Relaxed structures from a DFT study of Re on Mg's site in MgO (Fm-3m)

They can include metastable forms and reference structures, such as a clean host or a free molecule. Learned potentials proposed many of the starting structures, and made any amorphous part.

A periodic cell (Mg79O80Re, charge -1), relaxed in r2SCAN:
160
Lattice="-4.204 8.408 8.408 -8.408 8.408 -4.204 -4.204 -8.408 8.408" pbc="T T T"
O -4.204 4.204 -2.102
Mg -8.409 6.332 -2.129
O -6.306 6.304 -2.1
O -8.411 8.408 -1.946
Re -0.001 0 0
O -4.22 2.113 -0.002
Mg -2.075 2.076 -0.001
Mg -8.411 4.207 -0.001
O -6.308 4.206 0
Mg -4.203 4.202 -0.003
Mg -10.507 6.31 -0.004
O -8.411 6.295 0.016
Mg -6.314 6.31 -0.004
Mg -8.411 8.408 0.034
Mg -10.506 10.507 -0.004
Mg -6.306 0 2.102
O -4.22 0 2.11
Mg -2.076 0 2.073
O -10.509 2.104 2.101
Mg -8.412 2.098 2.109
O -6.306 2.104 2.102
Mg -4.2 2.098 2.095
O -2.104 2.104 2.103
Mg -10.515 4.201 2.107
O -8.408 4.202 2.104
Mg -6.306 4.204 2.102
O -4.205 4.202 2.1
O -10.511 6.308 2.104
Mg -8.408 6.3 2.105
O -6.306 6.304 2.102
Mg -10.515 8.408 2.103
O -8.412 8.408 2.107
Mg -6.306 8.408 2.102
O -10.511 10.508 2.104
Mg -8.408 10.516 2.105
Mg -10.515 12.615 2.107
O -2.102 -4.204 4.204
Mg -6.303 -2.108 4.204
O -4.205 -2.102 4.2
O -10.355 0 4.206
Mg -8.374 0 4.207
O -6.301 0 4.208
Mg -4.201 0 4.197
O -2.116 0 4.218
Mg -10.538 2.076 4.205
O -8.393 2.113 4.207
Mg -6.303 2.108 4.204
O -4.205 2.102 4.2
O -10.499 4.22 4.205
Mg -8.409 4.202 4.207
O -6.305 4.206 4.204
Mg -4.202 4.207 4.205
O -2.102 4.204 4.204
Mg -10.504 6.308 4.205
O -8.404 6.307 4.204
Mg -6.299 6.31 4.208
O -4.202 6.295 4.189
O -10.512 8.408 4.2
Mg -8.401 8.408 4.208
O -6.314 8.408 4.189
Mg -10.504 10.508 4.205
O -8.404 10.51 4.204
O -10.499 12.596 4.205
Mg -6.302 -4.207 6.31
O -4.204 -4.187 6.295
Mg -8.412 -2.098 6.302
O -6.305 -2.1 6.307
Mg -4.204 -2.1 6.299
Mg -10.54 0 6.28
O -8.395 0 6.319
Mg -6.306 0 6.311
O -4.208 0 6.308
Mg -12.613 2.076 6.279
O -10.51 2.104 6.308
Mg -8.412 2.098 6.302
O -6.305 2.1 6.307
Mg -4.204 2.1 6.299
O -12.613 4.22 6.317
Mg -10.515 4.201 6.302
O -8.408 4.204 6.306
Mg -6.302 4.207 6.311
O -4.204 4.188 6.295
Mg -12.613 6.308 6.313
O -10.512 6.308 6.305
Mg -8.404 6.31 6.31
O -6.307 6.304 6.304
Mg -4.203 6.332 6.333
O -12.609 8.408 6.305
Mg -10.511 8.408 6.301
O -8.421 8.408 6.293
Mg -6.276 8.408 6.333
Mg -12.613 10.508 6.313
O -10.512 10.508 6.305
Mg -8.404 10.507 6.31
O -12.613 12.596 6.317
Mg -10.515 12.615 6.302
O -4.205 -6.15 8.408
O -6.317 -4.188 8.408
Mg -4.204 -4.169 8.408
O -8.412 -2.102 8.409
Mg -6.313 -2.1 8.407
O -4.204 -2.093 8.408
O -10.502 0 8.423
Mg -8.415 0 8.405
O -6.305 0 8.412
Mg -4.204 0 8.408
O -12.615 2.113 8.424
Mg -10.518 2.098 8.404
O -8.412 2.102 8.409
Mg -6.313 2.1 8.407
O -4.204 2.093 8.408
Mg -12.615 4.201 8.407
O -10.512 4.202 8.408
Mg -8.407 4.207 8.405
O -6.317 4.188 8.408
Mg -4.204 4.169 8.408
O -4.204 6.15 8.408
O -12.612 6.306 8.412
Mg -10.514 6.3 8.408
O -8.424 6.295 8.406
Mg -6.279 6.332 8.407
O -14.701 8.408 8.394
Mg -12.616 8.408 8.415
O -10.515 8.408 8.404
Mg -8.442 8.408 8.406
O -6.462 8.408 8.407
O -12.612 10.51 8.412
Mg -10.514 10.516 8.408
Mg -6.302 -4.207 10.506
Mg -8.409 -2.108 10.507
O -6.306 -2.1 10.508
O -8.405 0 10.505
Mg -6.302 0 10.509
O -10.51 2.104 10.51
Mg -8.409 2.108 10.507
O -6.306 2.1 10.508
O -12.612 4.206 10.512
Mg -10.51 4.204 10.51
O -8.409 4.206 10.509
Mg -6.302 4.207 10.506
O -14.712 6.304 10.509
Mg -12.616 6.31 10.517
O -10.51 6.304 10.51
Mg -8.404 6.31 10.503
O -6.308 6.304 10.511
Mg -14.74 8.408 10.54
O -12.597 8.408 10.502
Mg -6.31 -2.098 12.616
Mg -8.405 0 12.578
Mg -10.503 2.098 12.616
O -8.406 2.113 12.597
Mg -6.31 2.099 12.616
Mg -12.613 4.207 12.615
O -10.509 4.202 12.612
Mg -8.406 4.202 12.613
Mg -14.741 6.332 12.613
O -12.597 6.295 12.615
O -8.406 0 14.559
O -10.511 2.104 14.713
Mg -8.407 2.076 14.741

A periodic cell (Mg79O80Re, atomic moments summing to 0.9 μB), relaxed in r2SCAN:
160
Lattice="-4.204 8.408 8.408 -8.408 8.408 -4.204 -4.204 -8.408 8.408" pbc="T T T"
O -4.204 4.204 -2.102
Mg -8.409 6.299 -2.115
O -6.309 6.309 -2.105
O -8.408 8.408 -2.032
Re 0 0 0
O -4.208 2.105 -0.001
Mg -2.09 2.109 -0.001
Mg -8.409 4.203 0.001
O -6.307 4.205 0
Mg -4.205 4.206 -0.001
Mg -10.508 6.304 0
O -8.409 6.303 0.004
Mg -6.31 6.305 0
Mg -8.409 8.408 0.024
Mg -10.508 10.512 0
Mg -6.306 0 2.102
O -4.208 0 2.102
Mg -2.117 0 2.116
O -10.512 2.099 2.105
Mg -8.408 2.103 2.105
O -6.306 2.102 2.102
Mg -4.204 2.103 2.099
O -2.1 2.099 2.099
Mg -10.512 4.208 2.104
O -8.408 4.203 2.103
Mg -6.306 4.204 2.102
O -4.204 4.203 2.101
O -10.509 6.31 2.102
Mg -8.408 6.303 2.105
O -6.306 6.306 2.102
Mg -10.512 8.408 2.103
O -8.408 8.408 2.106
Mg -6.306 8.408 2.102
O -10.509 10.506 2.102
Mg -8.408 10.513 2.104
Mg -10.512 12.608 2.104
O -2.102 -4.204 4.204
Mg -6.304 -2.105 4.203
O -4.202 -2.1 4.199
O -10.44 0 4.204
Mg -8.384 0 4.205
O -6.302 0 4.204
Mg -4.205 0 4.204
O -2.104 0 4.207
Mg -10.522 2.108 4.204
O -8.404 2.105 4.204
Mg -6.304 2.105 4.204
O -4.202 2.099 4.2
O -10.501 4.218 4.204
Mg -8.407 4.206 4.205
O -6.305 4.205 4.204
Mg -4.203 4.202 4.203
O -2.102 4.204 4.204
Mg -10.505 6.31 4.205
O -8.404 6.309 4.206
Mg -6.303 6.305 4.204
O -4.204 6.303 4.201
O -10.509 8.408 4.203
Mg -8.408 8.408 4.203
O -6.307 8.408 4.2
Mg -10.505 10.506 4.205
O -8.404 10.507 4.206
O -10.501 12.598 4.204
Mg -6.304 -4.2 6.308
O -4.203 -4.19 6.297
Mg -8.408 -2.104 6.303
O -6.306 -2.098 6.305
Mg -4.203 -2.098 6.301
Mg -10.495 0 6.321
O -8.405 0 6.307
Mg -6.305 0 6.308
O -4.205 0 6.304
Mg -12.613 2.108 6.293
O -10.513 2.099 6.304
Mg -8.408 2.103 6.303
O -6.306 2.098 6.305
Mg -4.203 2.098 6.301
O -12.613 4.218 6.315
Mg -10.512 4.208 6.304
O -8.408 4.204 6.306
Mg -6.304 4.2 6.308
O -4.203 4.19 6.297
Mg -12.613 6.31 6.311
O -10.51 6.31 6.307
Mg -8.408 6.304 6.308
O -6.303 6.309 6.308
Mg -4.203 6.3 6.318
O -12.611 8.408 6.307
Mg -10.511 8.408 6.304
O -8.411 8.408 6.304
Mg -6.321 8.408 6.291
Mg -12.613 10.506 6.311
O -10.51 10.506 6.307
Mg -8.408 10.512 6.308
O -12.613 12.598 6.315
Mg -10.512 12.608 6.304
O -4.204 -6.174 8.408
O -6.315 -4.19 8.407
Mg -4.204 -4.165 8.408
O -8.412 -2.1 8.406
Mg -6.311 -2.098 8.407
O -4.204 -2.093 8.408
O -10.51 0 8.412
Mg -8.408 0 8.409
O -6.307 0 8.409
Mg -4.204 0 8.408
O -12.613 2.105 8.411
Mg -10.514 2.103 8.408
O -8.412 2.099 8.406
Mg -6.311 2.098 8.407
O -4.204 2.093 8.408
Mg -12.613 4.206 8.409
O -10.511 4.203 8.408
Mg -8.409 4.202 8.407
O -6.315 4.19 8.407
Mg -4.204 4.165 8.408
O -4.204 6.174 8.408
O -12.614 6.309 8.412
Mg -10.512 6.303 8.408
O -8.412 6.303 8.408
Mg -6.294 6.299 8.408
Mg -12.611 8.408 8.408
O -10.514 8.408 8.408
Mg -8.432 8.408 8.407
O -6.376 8.408 8.408
O -12.614 10.508 8.412
Mg -10.512 10.513 8.408
Mg -6.304 -4.2 10.508
Mg -8.408 -2.105 10.508
O -6.307 -2.098 10.51
O -8.408 0 10.506
Mg -6.304 0 10.509
O -10.51 2.102 10.51
Mg -8.408 2.105 10.507
O -6.307 2.098 10.509
O -12.612 4.205 10.511
Mg -10.51 4.204 10.51
O -8.408 4.205 10.509
Mg -6.304 4.2 10.508
O -14.716 6.309 10.513
Mg -12.612 6.304 10.513
O -10.51 6.305 10.51
Mg -8.408 6.305 10.507
O -6.304 6.309 10.507
Mg -14.699 8.408 10.495
O -12.608 8.408 10.509
Mg -6.308 -2.104 12.612
Mg -8.407 0 12.588
O -6.304 0 12.609
Mg -10.506 2.103 12.612
O -8.408 2.105 12.608
Mg -6.308 2.104 12.611
Mg -12.611 4.202 12.613
O -10.509 4.203 12.612
Mg -8.407 4.205 12.611
Mg -14.726 6.299 12.613
O -12.608 6.303 12.612
O -8.408 0 14.644
O -10.507 2.099 14.716
Mg -8.407 2.109 14.726

A periodic cell (Mg79O80Re, charge +2, atomic moments summing to 2.9 μB), relaxed in r2SCAN:
160
Lattice="-4.204 8.408 8.408 -8.408 8.408 -4.204 -4.204 -8.408 8.408" pbc="T T T"
O -8.408 8.408 -2.151
O -4.204 4.204 -2.102
Mg -8.408 6.254 -2.051
O -6.321 6.319 -2.117
Re 0.001 -0.002 0
O -4.202 2.092 0
Mg -2.154 2.155 0
Mg -8.409 4.195 0.01
O -6.31 4.206 -0.003
Mg -4.214 4.213 -0.001
Mg -10.513 6.302 0.011
O -8.408 6.316 -0.003
Mg -6.302 6.301 0.01
O -10.498 8.408 -0.003
Mg -10.513 10.514 0.011
Mg -8.409 8.408 0.054
Mg -6.306 0 2.102
O -4.198 0 2.089
O -10.526 2.088 2.117
Mg -8.398 2.107 2.098
O -6.306 2.101 2.102
Mg -4.214 2.107 2.106
O -2.087 2.088 2.087
Mg -10.505 4.215 2.099
O -8.411 4.202 2.106
Mg -6.306 4.204 2.102
O -4.201 4.202 2.097
O -10.508 6.307 2.104
Mg -8.408 6.304 2.11
O -6.306 6.307 2.102
Mg -10.513 8.408 2.112
O -8.406 8.408 2.111
Mg -6.306 8.408 2.102
O -10.508 10.509 2.104
Mg -8.408 10.512 2.11
Mg -10.505 12.601 2.099
Mg -2.152 0 2.154
O -2.102 -4.204 4.204
Mg -6.298 -2.104 4.204
O -4.197 -2.1 4.2
O -10.559 0 4.203
Mg -8.354 0 4.205
O -6.296 0 4.201
Mg -4.21 0 4.213
O -8.411 2.092 4.204
Mg -6.298 2.104 4.204
O -4.197 2.1 4.2
Mg -10.459 2.154 4.204
O -10.52 4.201 4.205
Mg -8.398 4.213 4.204
O -6.302 4.206 4.207
Mg -4.203 4.195 4.194
O -2.102 4.204 4.204
Mg -10.509 6.314 4.206
O -8.405 6.308 4.211
Mg -6.31 6.301 4.194
O -4.204 6.316 4.207
O -10.508 8.408 4.209
Mg -8.418 8.408 4.198
O -6.294 8.408 4.21
Mg -10.509 10.501 4.206
O -8.405 10.508 4.211
O -10.52 12.615 4.206
Mg -6.309 -4.193 6.301
O -4.202 -4.207 6.316
Mg -8.397 -2.106 6.309
O -6.304 -2.101 6.304
Mg -4.202 -2.093 6.305
O -8.411 0 6.293
Mg -6.296 0 6.308
O -4.199 0 6.304
O -10.525 2.088 6.29
Mg -8.397 2.106 6.309
O -6.304 2.101 6.304
Mg -4.202 2.093 6.305
O -12.614 4.201 6.296
Mg -10.507 4.215 6.311
O -8.408 4.204 6.306
Mg -6.309 4.193 6.301
O -4.202 4.207 6.316
Mg -12.614 6.315 6.307
O -10.513 6.307 6.308
Mg -8.419 6.302 6.302
O -6.291 6.32 6.321
Mg -4.204 6.254 6.255
O -12.617 8.408 6.308
Mg -10.52 8.408 6.303
O -8.405 8.408 6.318
Mg -6.358 8.408 6.256
Mg -12.614 10.501 6.307
O -10.513 10.509 6.308
Mg -8.419 10.514 6.303
O -12.614 12.615 6.296
Mg -10.508 12.601 6.311
Mg -10.459 0 6.356
Mg -12.612 2.154 6.357
O -4.204 -6.355 8.407
O -6.296 -4.207 8.406
Mg -4.204 -4.147 8.408
O -8.412 -2.1 8.401
Mg -6.307 -2.093 8.406
O -4.204 -2.094 8.408
O -10.522 0 8.402
Mg -8.399 0 8.413
O -6.308 0 8.403
Mg -4.204 0 8.408
O -12.612 2.092 8.405
Mg -10.506 2.107 8.418
O -8.412 2.1 8.4
Mg -6.307 2.093 8.406
O -4.204 2.093 8.408
Mg -4.204 4.147 8.408
Mg -12.613 4.213 8.418
O -10.514 4.202 8.405
Mg -8.418 4.195 8.407
O -6.296 4.207 8.406
O -12.619 6.308 8.411
Mg -10.518 6.304 8.408
O -8.405 6.316 8.408
Mg -6.357 6.254 8.408
O -4.204 6.354 8.408
Mg -12.607 8.408 8.398
O -10.52 8.408 8.41
Mg -8.462 8.408 8.407
O -6.257 8.408 8.408
O -12.619 10.508 8.411
Mg -10.518 10.512 8.408
Mg -6.311 -4.193 10.512
Mg -8.408 -2.104 10.502
O -6.308 -2.101 10.507
O -8.411 0 10.5
Mg -6.304 0 10.5
O -10.51 2.101 10.51
Mg -8.408 2.104 10.501
O -6.308 2.101 10.507
O -12.615 4.206 10.514
Mg -10.51 4.204 10.51
O -8.405 4.206 10.505
Mg -6.311 4.193 10.512
O -14.729 6.319 10.525
Mg -12.602 6.301 10.506
O -10.51 6.307 10.51
Mg -8.418 6.301 10.514
O -6.291 6.32 10.495
Mg -14.664 8.408 10.458
O -12.618 8.408 10.522
Mg -6.303 -2.106 12.601
Mg -8.407 0 12.557
O -6.319 0 12.615
Mg -10.514 2.107 12.602
O -8.408 2.092 12.614
Mg -6.303 2.106 12.601
Mg -12.602 4.195 12.612
O -10.506 4.202 12.615
Mg -8.408 4.213 12.602
Mg -14.663 6.254 12.612
O -12.615 6.316 12.612
O -10.495 2.088 14.729
Mg -8.408 2.154 14.662
O -8.409 0 14.763

A periodic cell (Mg79O80Re, charge +4, atomic moments summing to 1 μB), relaxed in r2SCAN:
160
Lattice="-4.204 8.408 8.408 -8.408 8.408 -4.204 -4.204 -8.408 8.408" pbc="T T T"
O -8.41 8.408 -2.241
O -4.204 4.204 -2.102
O -6.337 6.341 -2.141
Mg -8.408 6.224 -2.023
O -4.193 2.076 -0.004
Mg -2.185 2.211 -0.001
Mg -8.41 4.189 0.017
O -6.314 4.208 -0.007
Mg -4.224 4.224 -0.002
Mg -10.516 6.298 0.023
O -8.412 6.326 -0.006
Mg -6.305 6.297 0.021
O -10.482 8.408 -0.006
Mg -10.516 10.518 0.023
Mg -8.41 8.408 0.108
Mg -6.306 0 2.102
O -4.187 0 2.067
O -10.542 2.068 2.141
Mg -8.391 2.11 2.1
O -6.306 2.099 2.102
Mg -4.221 2.11 2.104
O -2.07 2.068 2.062
Mg -10.502 4.23 2.097
O -8.415 4.199 2.112
Mg -6.306 4.204 2.102
O -4.197 4.199 2.092
O -10.504 6.309 2.106
Mg -8.407 6.301 2.118
O -6.306 6.306 2.102
Mg -10.518 8.408 2.12
O -8.405 8.408 2.124
Mg -6.306 8.408 2.102
O -10.504 10.507 2.106
Mg -8.407 10.515 2.118
Mg -10.502 12.586 2.097
Mg -2.184 0 2.203
O -2.102 -4.204 4.204
Mg -6.286 -2.109 4.203
O -4.19 -2.098 4.192
O -10.722 0 4.205
Mg -8.28 0 4.207
O -6.276 0 4.2
Mg -4.209 0 4.222
O -8.419 2.076 4.208
Mg -6.286 2.109 4.203
O -4.19 2.099 4.193
Mg -10.427 2.211 4.205
O -10.531 4.206 4.208
Mg -8.388 4.224 4.206
O -6.298 4.208 4.211
Mg -4.201 4.189 4.187
O -2.102 4.204 4.204
Mg -10.505 6.327 4.207
O -8.395 6.311 4.218
Mg -6.306 6.297 4.182
O -4.2 6.326 4.21
O -10.502 8.408 4.211
Mg -8.424 8.408 4.193
O -6.278 8.408 4.209
Mg -10.505 10.49 4.207
O -8.395 10.506 4.218
O -10.531 12.61 4.208
Mg -4.203 6.225 6.227
Mg -6.384 8.408 6.202
Mg -6.309 -4.177 6.295
O -4.2 -4.208 6.327
Mg -8.389 -2.107 6.313
O -6.302 -2.098 6.299
Mg -4.199 -2.083 6.302
O -8.425 0 6.273
Mg -6.286 0 6.316
O -4.197 0 6.301
O -10.541 2.067 6.267
Mg -8.388 2.108 6.313
O -6.302 2.098 6.299
Mg -4.199 2.083 6.302
O -12.615 4.2 6.284
Mg -10.507 4.231 6.316
O -8.408 4.204 6.306
Mg -6.308 4.178 6.296
O -4.2 4.209 6.327
Mg -12.616 6.325 6.31
O -10.513 6.311 6.312
Mg -8.427 6.301 6.299
O -6.274 6.341 6.344
O -12.618 8.408 6.311
Mg -10.529 8.408 6.295
O -8.39 8.408 6.339
Mg -12.616 10.491 6.31
O -10.513 10.506 6.312
Mg -8.427 10.516 6.299
O -12.615 12.616 6.284
Mg -10.507 12.586 6.316
Mg -10.431 0 6.41
Mg -12.613 2.184 6.385
Re -4.204 -8.407 8.406
O -4.204 -6.445 8.408
O -6.285 -4.201 8.404
Mg -4.204 -4.09 8.408
O -8.42 -2.098 8.394
Mg -6.311 -2.081 8.404
O -4.204 -2.081 8.408
O -10.537 0 8.403
Mg -8.391 0 8.418
O -6.313 0.001 8.4
Mg -4.204 0 8.408
O -12.616 2.082 8.401
Mg -10.509 2.112 8.43
O -8.42 2.098 8.394
Mg -6.31 2.082 8.404
O -4.204 2.082 8.408
Mg -4.204 4.091 8.408
Mg -12.614 4.219 8.425
O -10.518 4.2 8.401
Mg -8.428 4.184 8.406
O -6.284 4.202 8.404
Mg -6.389 6.198 8.406
O -12.626 6.31 8.419
Mg -10.529 6.299 8.409
O -8.397 6.333 8.404
O -4.204 6.445 8.409
Mg -12.606 8.408 8.389
O -10.539 8.408 8.412
Mg -8.536 8.408 8.405
O -6.093 8.408 8.406
O -12.626 10.507 8.419
Mg -10.529 10.517 8.409
Mg -14.632 8.408 10.408
Mg -6.314 -4.178 10.515
Mg -8.409 -2.107 10.494
O -6.311 -2.099 10.505
O -8.411 0 10.487
Mg -6.297 0 10.492
O -10.51 2.102 10.51
Mg -8.408 2.108 10.494
O -6.311 2.1 10.505
O -12.618 4.209 10.52
Mg -10.51 4.205 10.51
O -8.4 4.21 10.5
Mg -6.313 4.178 10.515
O -14.746 6.341 10.549
Mg -12.595 6.298 10.508
O -10.51 6.309 10.51
Mg -8.425 6.299 10.512
O -6.274 6.341 10.47
O -12.628 8.408 10.544
Mg -8.406 0 12.503
Mg -6.299 -2.11 12.589
O -6.333 0 12.617
Mg -10.51 2.112 12.59
O -8.404 2.082 12.618
Mg -6.299 2.11 12.589
Mg -12.592 4.184 12.614
O -10.502 4.2 12.619
Mg -8.405 4.22 12.595
Mg -14.63 6.197 12.613
O -12.623 6.332 12.616
Mg -8.407 2.184 14.635
O -10.479 2.068 14.753
O -8.406 0 14.851

A periodic cell (Mg38O39Re, charge +5), relaxed in HSE06:
78
Lattice="-6.306 4.204 6.306 -6.306 -6.306 4.204 6.306 4.204 6.306" pbc="T T T"
O 0.001 0.005 1.873
O -2.068 -2.062 2.063
Mg -2.207 0.005 2.206
Re -6.303 -6.302 4.204
Mg -4.096 -4.098 4.201
O -4.22 -2.097 4.198
Mg -2.098 -2.088 4.2
Mg -4.205 0.005 4.217
O -2.083 0.007 4.207
O -4.235 2.142 4.242
Mg -2.091 2.103 4.217
O 0.001 2.072 4.206
Mg 2.094 2.103 4.217
Mg 0.001 0.012 4.322
O -4.234 -4.241 6.268
O -6.305 -2.133 6.276
Mg -4.205 -2.104 6.293
O -2.083 -2.107 6.303
Mg -6.305 -0.116 6.316
O -4.22 -0.002 6.312
Mg -2.098 -0.011 6.31
O 0.001 -0.029 6.34
Mg -4.095 2 6.31
O -2.098 2.119 6.319
Mg 0.002 2.113 6.309
O 2.102 2.119 6.319
O -6.304 2.333 6.307
Mg -6.305 -4.115 6.41
Mg -2.206 -2.104 8.304
Mg 0.001 0.105 8.322
O -8.404 -2.113 8.423
Mg -6.304 -2.102 8.417
O -4.204 -2.113 8.423
Mg -8.397 -0.011 8.408
O -6.305 0 8.376
Mg -4.212 -0.011 8.408
O -2.069 -0.036 8.447
O -4.235 2.142 8.369
Mg -2.091 2.116 8.408
O 0.001 2.105 8.44
Mg 2.094 2.116 8.409
O -2.099 4.218 8.393
Mg 0.002 4.207 8.4
O 2.102 4.218 8.393
Mg -6.304 2 8.495
Mg -4.096 4.209 8.512
Mg 0.002 6.221 10.406
O -10.738 -2.099 10.51
Mg -8.291 -2.1 10.51
O -6.304 -2.1 10.51
Mg -4.317 -2.1 10.51
O -1.871 -2.1 10.51
O 0.001 -0.226 10.509
O -8.405 -0.013 10.498
Mg -6.304 -0.007 10.508
O -4.204 -0.013 10.498
Mg -2.207 0.105 10.507
O -6.305 2.134 10.476
Mg -4.206 2.117 10.507
O -2.083 2.107 10.504
Mg 0.002 2.221 10.499
O -4.22 4.212 10.513
Mg -2.098 4.209 10.523
O 0.001 4.239 10.541
O -2.068 6.346 10.548
Mg -6.304 2.093 12.494
Mg -8.397 0.002 12.599
O -6.305 0.034 12.61
Mg -4.212 0.002 12.599
O -2.069 -0.036 12.574
O -4.22 2.098 12.609
Mg -2.098 2.1 12.599
Mg -4.205 4.194 12.616
O -2.083 4.202 12.618
Mg -2.207 6.204 12.616
Mg -4.096 2.1 14.611
O -4.235 4.168 14.753
O -6.304 2.102 14.943

A periodic cell (Mg38O39Re, charge +4, net moment 1 μB), relaxed in HSE06:
78
Lattice="-6.306 4.204 6.306 -6.306 -6.306 4.204 6.306 4.204 6.306" pbc="T T T"
O 0.002 -0.001 1.939
O -2.082 -2.077 2.07
Mg -2.177 0 2.199
Mg -4.126 -4.106 4.197
O -4.217 -2.099 4.195
Mg -2.097 -2.097 4.197
Mg -4.206 -0.001 4.208
O -2.086 0.001 4.206
O -4.221 2.127 4.229
Mg -2.096 2.101 4.21
O 0.001 2.077 4.201
Mg 2.099 2.101 4.21
Mg 0.001 0.005 4.285
O -4.221 -4.236 6.273
O -6.305 -2.129 6.282
Mg -4.206 -2.109 6.293
O -2.086 -2.11 6.296
Mg -6.305 -0.089 6.311
O -4.217 -0.011 6.306
Mg -2.097 -0.012 6.304
O 0.001 -0.023 6.325
Mg -4.127 1.997 6.305
O -2.109 2.117 6.311
Mg 0.001 2.101 6.304
O 2.112 2.116 6.311
O -6.305 2.256 6.303
O -4.441 4.201 6.302
Mg -1.995 4.2 6.302
O 0.001 4.2 6.302
Mg 1.998 4.2 6.302
O 4.443 4.2 6.302
Mg -6.305 -4.145 6.375
Mg -2.177 -2.109 8.303
Mg 0.001 0.069 8.341
O -8.415 -2.115 8.422
Mg -6.305 -2.108 8.406
O -4.194 -2.115 8.422
Mg -8.402 -0.014 8.406
O -6.305 -0.005 8.383
Mg -4.207 -0.014 8.406
O -2.082 -0.033 8.432
O -4.221 2.127 8.375
Mg -2.096 2.108 8.401
O 0.001 2.099 8.425
Mg 2.098 2.108 8.401
O -2.109 4.209 8.386
Mg 0.001 4.203 8.401
O 2.112 4.209 8.386
Mg -6.305 2.025 8.466
Mg -4.126 4.203 8.505
Mg 0.001 6.239 10.433
O 0.002 -0.162 10.504
O -8.415 -0.022 10.497
Mg -6.305 -0.006 10.504
O -4.194 -0.022 10.497
Mg -2.177 0.097 10.503
O -6.305 2.117 10.482
Mg -4.206 2.107 10.503
O -2.086 2.105 10.501
Mg 0.001 2.184 10.496
O -4.217 4.205 10.512
Mg -2.097 4.203 10.515
O 0.002 4.223 10.525
O -2.083 6.33 10.535
Mg -6.305 2.089 12.522
Mg -8.402 -0.006 12.598
O -6.305 0.018 12.607
Mg -4.208 -0.006 12.598
O -2.083 -0.032 12.579
O -4.218 2.094 12.601
Mg -2.097 2.096 12.599
Mg -4.206 4.192 12.61
O -2.086 4.194 12.613
Mg -2.177 6.201 12.611
Re 0 8.404 12.608
Mg -4.126 2.095 14.608
O -4.221 4.171 14.738
O -6.304 2.096 14.868

A periodic cell (Mg38O39Re, charge +3, net moment 2 μB), relaxed in HSE06:
78
Lattice="-6.306 4.204 6.306 -6.306 -6.306 4.204 6.306 4.204 6.306" pbc="T T T"
O 0 -0.002 1.945
O -2.083 -2.088 2.081
Mg -2.175 -0.001 2.147
Mg -4.13 -4.158 4.199
O -4.217 -2.111 4.199
Mg -2.103 -2.099 4.198
Mg -4.202 -0.001 4.205
O -2.087 -0.001 4.194
O -4.221 2.116 4.215
Mg -2.097 2.098 4.204
O 0.001 2.075 4.196
Mg 2.099 2.098 4.203
Mg 0.001 0.003 4.274
O -4.221 -4.223 6.286
O -6.305 -2.127 6.28
Mg -4.202 -2.105 6.296
O -2.087 -2.104 6.307
Mg -6.305 -0.076 6.306
O -4.217 0.004 6.302
Mg -2.102 -0.007 6.303
O 0.001 -0.023 6.325
Mg -4.129 2.051 6.303
O -2.096 2.106 6.306
Mg 0.001 2.108 6.301
O 2.099 2.107 6.306
O -6.306 2.251 6.301
Re -6.299 4.201 6.303
Mg -2.042 4.202 6.302
Mg -6.305 -4.142 6.374
Mg 0.001 0.071 8.34
O -8.402 -2.109 8.41
Mg -6.305 -2.103 8.412
O -4.208 -2.109 8.41
Mg -2.175 -2.105 8.354
Mg -8.403 -0.006 8.402
O -6.305 0.002 8.378
Mg -4.207 -0.005 8.402
O -2.083 -0.018 8.421
O -4.221 2.116 8.387
Mg -2.097 2.104 8.405
O 0.001 2.097 8.429
Mg 2.099 2.104 8.406
O -2.096 4.207 8.397
Mg 0.001 4.201 8.396
O 2.098 4.208 8.397
Mg -6.305 2.027 8.467
Mg -4.13 4.203 8.452
Mg 0.002 6.24 10.433
O -10.59 -2.103 10.505
O -6.305 -2.104 10.506
Mg -4.261 -2.104 10.505
O -2.018 -2.104 10.505
O 0.001 -0.153 10.506
O -8.402 -0.009 10.501
Mg -6.305 -0.01 10.506
O -4.209 -0.008 10.501
Mg -2.175 0.048 10.505
O -6.305 2.121 10.482
Mg -4.202 2.106 10.504
O -2.088 2.095 10.505
Mg 0.001 2.175 10.501
O -4.217 4.203 10.499
Mg -2.102 4.204 10.511
O 0.001 4.225 10.527
O -2.083 6.322 10.521
Mg -6.305 2.096 12.533
Mg -8.403 0 12.604
O -6.305 0.024 12.611
Mg -4.207 0 12.604
O -2.083 -0.019 12.592
O -4.217 2.1 12.614
Mg -2.102 2.099 12.602
Mg -4.202 4.197 12.609
O -2.087 4.209 12.608
Mg -2.174 6.255 12.608
Mg -4.129 2.099 14.661
O -4.221 4.186 14.726
O -6.305 2.101 14.861
